Relaxed structures: MnNiSe2O8

In MnNiSe2O8, every Se atom was replaced by S or Te. Each began in the structure of MnNiSe2O8, and the atoms and the lattice relaxed within its symmetry.

MnNiSe2O8 (P-3m1), spin-polarized, not the ground state, relaxed in HSE12s:
{"group": "P-3m1", "cell": {"a": 5.318, "c": 6.228}, "sites": [["Mn", "1b", 0, 0, 0.5], ["Ni", "1a", 0, 0, 0], ["O", "2d", "1/3", "2/3", 0.5562], ["O", "6i", 0.1646, 0.3291, 0.2215], ["Se", "2d", "1/3", "2/3", 0.3005]]}

MnNiS2O8 (P-3m1), spin-polarized, relaxed in r2SCAN:
{"group": "P-3m1", "cell": {"a": 5.073, "c": 6.188}, "sites": [["Mn", "1b", 0, 0, 0.5], ["Ni", "1a", 0, 0, 0], ["O", "2d", "1/3", "2/3", 0.5314], ["O", "6i", 0.1729, 0.3457, 0.2201], ["S", "2d", "1/3", "2/3", 0.2973]]}

MnNiS2O8 (P-3m1), spin-polarized, relaxed in HSE12s:
{"group": "P-3m1", "cell": {"a": 5.05, "c": 6.237}, "sites": [["Mn", "1b", 0, 0, 0.5], ["Ni", "1a", 0, 0, 0], ["O", "2d", "1/3", "2/3", 0.5252], ["O", "6i", 0.1742, 0.3485, 0.2192], ["S", "2d", "1/3", "2/3", 0.2952]]}

MnNiTe2O8 (P-3m1), spin-polarized, relaxed in PBEsol:
{"group": "P-3m1", "cell": {"a": 6.047, "c": 5.001}, "sites": [["Mn", "1b", 0, 0, 0.5], ["Ni", "1a", 0, 0, 0], ["O", "2d", "1/3", "2/3", 0.6028], ["O", "6i", 0.1337, 0.2674, 0.2475], ["Te", "2d", "1/3", "2/3", 0.2428]]}

MnNiTe2O8 (P-3m1), spin-polarized, relaxed in r2SCAN:
{"group": "P-3m1", "cell": {"a": 6.029, "c": 5.043}, "sites": [["Mn", "1b", 0, 0, 0.5], ["Ni", "1a", 0, 0, 0], ["O", "2d", "1/3", "2/3", 0.5934], ["O", "6i", 0.134, 0.2681, 0.2456], ["Te", "2d", "1/3", "2/3", 0.2387]]}

MnNiTe2O8 (P-3m1), spin-polarized, relaxed in HSE12s (doubtful: the run may have ended in a false, metastable or unconverged electronic or spin state):
{"group": "P-3m1", "cell": {"a": 5.97, "c": 5.026}, "sites": [["Mn", "1b", 0, 0, 0.5], ["Ni", "1a", 0, 0, 0], ["O", "2d", "1/3", "2/3", 0.5895], ["O", "6i", 0.1331, 0.2662, 0.2431], ["Te", "2d", "1/3", "2/3", 0.2387]]}

MnNiTe2O8 (P-3m1), held on the lattice of MnNiSe2O8, spin-polarized, relaxed in HSE06:
{"group": "P-3m1", "cell": {"a": 5.345, "c": 6.247}, "sites": [["Mn", "1b", 0, 0, 0.5], ["Ni", "1a", 0, 0, 0], ["O", "2d", "1/3", "2/3", 0.5931], ["O", "6i", 0.1502, 0.3004, 0.2226], ["Te", "2d", "1/3", "2/3", 0.3084]]}

MnNiTe2O8 (P-3m1), held on the lattice of MnNiSe2O8, spin-polarized, relaxed in PBEsol:
{"group": "P-3m1", "cell": {"a": 5.363, "c": 6.074}, "sites": [["Mn", "1b", 0, 0, 0.5], ["Ni", "1a", 0, 0, 0], ["O", "2d", "1/3", "2/3", 0.6066], ["O", "6i", 0.147, 0.2939, 0.2231], ["Te", "2d", "1/3", "2/3", 0.3104]]}

MnNiTe2O8 (P-3m1), held on the lattice of MnNiSe2O8, spin-polarized, relaxed in r2SCAN:
{"group": "P-3m1", "cell": {"a": 5.352, "c": 6.16}, "sites": [["Mn", "1b", 0, 0, 0.5], ["Ni", "1a", 0, 0, 0], ["O", "2d", "1/3", "2/3", 0.5997], ["O", "6i", 0.1493, 0.2985, 0.222], ["Te", "2d", "1/3", "2/3", 0.3093]]}

MnNiTe2O8 (P-3m1), held on the lattice of MnNiSe2O8, spin-polarized, relaxed in HSE12s:
{"group": "P-3m1", "cell": {"a": 5.318, "c": 6.229}, "sites": [["Mn", "1b", 0, 0, 0.5], ["Ni", "1a", 0, 0, 0], ["O", "2d", "1/3", "2/3", 0.5919], ["O", "6i", 0.1508, 0.3016, 0.2227], ["Te", "2d", "1/3", "2/3", 0.3081]]}
